Relaxed structures: NaNCO

Hydrostatic pressure was applied to NaNCO. The atoms and the lattice relaxed at each pressure.

NaNCO (R3m), relaxed in WC (Quantum ESPRESSO):
{"group": "R3m", "cell": {"a": 3.653, "c": 15.116}, "sites": [["C", "3a", 0, 0, 0.9994], ["N", "3a", 0, 0, 0.0784], ["Na", "3a", 0, 0, 0.4938], ["O", "3a", 0, 0, 0.9184]]}

NaNCO (R3m), relaxed in PBE (CP2K):
{"group": "R3m", "cell": {"a": 3.727, "c": 15.148}, "sites": [["C", "3a", 0, 0, 0.999], ["N", "3a", 0, 0, 0.0781], ["Na", "3a", 0, 0, 0.4957], ["O", "3a", 0, 0, 0.9172]]}

NaNCO (R3m), at 2 GPa, relaxed in r2SCAN (VASP):
{"group": "R3m", "cell": {"a": 3.457, "c": 15.034}, "sites": [["C", "3a", 0, 0, 0.0014], ["N", "3a", 0, 0, 0.9227], ["Na", "3a", 0, 0, 0.5032], ["O", "3a", 0, 0, 0.0828]]}

NaNCO (R3m), at 2 GPa, relaxed in PBEsol (VASP):
{"group": "R3m", "cell": {"a": 3.488, "c": 15.072}, "sites": [["C", "3a", 0, 0, 0.0012], ["N", "3a", 0, 0, 0.9222], ["Na", "3a", 0, 0, 0.504], ["O", "3a", 0, 0, 0.0826]]}

NaNCO (R3m), at 2 GPa, relaxed in WC (Quantum ESPRESSO):
{"group": "R3m", "cell": {"a": 3.522, "c": 15.072}, "sites": [["C", "3a", 0, 0, 0.0011], ["N", "3a", 0, 0, 0.922], ["Na", "3a", 0, 0, 0.5046], ["O", "3a", 0, 0, 0.0823]]}

NaNCO (R3m), at 2 GPa, relaxed in PBE (CP2K):
{"group": "R3m", "cell": {"a": 3.598, "c": 15.092}, "sites": [["C", "3a", 0, 0, 0.0011], ["N", "3a", 0, 0, 0.9218], ["Na", "3a", 0, 0, 0.5041], ["O", "3a", 0, 0, 0.083]]}

NaNCO (R3m), at 4 GPa, relaxed in r2SCAN (VASP):
{"group": "R3m", "cell": {"a": 3.378, "c": 15.021}, "sites": [["C", "3a", 0, 0, 0.9985], ["N", "3a", 0, 0, 0.0771], ["Na", "3a", 0, 0, 0.4972], ["O", "3a", 0, 0, 0.9171]]}

NaNCO (R3m), at 4 GPa, relaxed in WC (Quantum ESPRESSO):
{"group": "R3m", "cell": {"a": 3.424, "c": 15.067}, "sites": [["C", "3a", 0, 0, 0.0013], ["N", "3a", 0, 0, 0.9224], ["Na", "3a", 0, 0, 0.5038], ["O", "3a", 0, 0, 0.0825]]}

NaNCO (R3m), at 4 GPa, relaxed in PBE (CP2K):
{"group": "R3m", "cell": {"a": 3.502, "c": 15.066}, "sites": [["C", "3a", 0, 0, 0.0011], ["N", "3a", 0, 0, 0.9219], ["Na", "3a", 0, 0, 0.5039], ["O", "3a", 0, 0, 0.0831]]}

NaNCO (R3m), at 8 GPa, relaxed in r2SCAN (VASP):
{"group": "R3m", "cell": {"a": 3.261, "c": 15.01}, "sites": [["C", "3a", 0, 0, 0.0016], ["N", "3a", 0, 0, 0.9232], ["Na", "3a", 0, 0, 0.5023], ["O", "3a", 0, 0, 0.0829]]}

NaNCO (R3m), at 8 GPa, relaxed in WC (Quantum ESPRESSO):
{"group": "R3m", "cell": {"a": 3.283, "c": 15.087}, "sites": [["C", "3a", 0, 0, 0.0016], ["N", "3a", 0, 0, 0.923], ["Na", "3a", 0, 0, 0.5029], ["O", "3a", 0, 0, 0.0825]]}
